Relaxed structures: In4P2AsSb

In In4P2AsSb, every In atom was replaced by Al or Ga. Each began in the structure of In4P2AsSb, and the atoms and the lattice relaxed within its symmetry.

Ga4P2AsSb (P1), held on the lattice of In4P2AsSb, relaxed in PBEsol:
8
Lattice="-7.135 -2.1528 0.0033 -7.1349 2.1523 0.0029 1.3045 0.0008 -7.3484" pbc="T T T"
Ga -12.972 0 -7.194
P -5.202 0 -5.934
Ga -2.663 0 -5.455
P -9.088 0 -4.173
Ga -6.574 0 -3.845
Sb -12.977 0 -2.318
Ga -10.208 0 -1.872
As -2.554 0 -0.411
